Relaxed structures: Rb2NaCoF6

Films of Rb2NaCoF6 with (110) faces were cut to different thicknesses. Each has the bulk's composition, and bare surfaces. The in-plane lattice was held at the bulk's, and all atoms relaxed.

Rb2NaCoF6 (Fm-3m), spin-polarized, relaxed in r2SCAN (VASP):
{"group": "Fm-3m", "cell": {"a": 8.377}, "sites": [["Co", "4a", 0, 0, 0], ["F", "24e", 0, 0, 0.2296], ["Na", "4b", 0, 0, 0.5], ["Rb", "8c", 0.25, 0.25, 0.25]]}

Rb2NaCoF6 (Fm-3m), spin-polarized, relaxed in PBE (GPAW):
{"group": "Fm-3m", "cell": {"a": 8.574}, "sites": [["Co", "4a", 0, 0, 0], ["F", "24e", 0, 0, 0.2284], ["Na", "4b", 0, 0, 0.5], ["Rb", "8c", 0.25, 0.25, 0.25]]}

Rb2NaCoF6 (Fm-3m), spin-polarized, relaxed in revPBE (SIESTA):
{"group": "Fm-3m", "cell": {"a": 8.779}, "sites": [["Co", "4a", 0, 0, 0], ["F", "24e", 0, 0, 0.2258], ["Na", "4b", 0, 0, 0.5], ["Rb", "8c", 0.25, 0.25, 0.25]]}

The (110) surface of Rb2NaCoF6 (Fm-3m), 6.1 Å film, spin-polarized, relaxed in r2SCAN (VASP):
20
Lattice="5.9235 0 0 0 8.3771 0 0 0 18.7943" pbc="T T F"
F 1.589 4.189 6.711
F 4.335 4.189 6.711
Rb 0 2.261 7.918
Co 2.962 4.189 7.939
Rb 0 6.116 7.918
Na 2.962 0 8.018
F 2.962 2.199 8.004
F 2.962 6.178 8.004
F 1.29 0 9.372
F 4.633 0 9.372
F 1.672 4.189 9.423
F 4.252 4.189 9.423
F 0 1.989 10.791
Na 0 4.189 10.776
F 0 6.388 10.791
Co 0 0 10.855
Rb 2.962 1.928 10.877
Rb 2.962 6.449 10.877
F 1.373 0 12.084
F 4.55 0 12.084

The (110) surface of Rb2NaCoF6 (Fm-3m), 6.1 Å film, spin-polarized, relaxed in PBE (GPAW):
20
Lattice="6.0631 0 0 0 8.5745 0 0 0 18.7943" pbc="T T F"
F 1.625 4.287 6.688
F 4.438 4.287 6.688
Rb 0 2.322 7.883
Co 3.032 4.287 7.928
Rb 0 6.253 7.883
Na 3.032 0 8.011
F 3.032 2.253 7.975
F 3.032 6.322 7.975
F 1.308 0 9.351
F 4.755 0 9.351
F 1.723 4.287 9.443
F 4.34 4.287 9.443
F 0 2.034 10.82
Na 0 4.287 10.784
F 0 6.54 10.82
Co 0 0 10.867
Rb 3.032 1.966 10.911
Rb 3.032 6.609 10.911
F 1.407 0 12.106
F 4.656 0 12.106
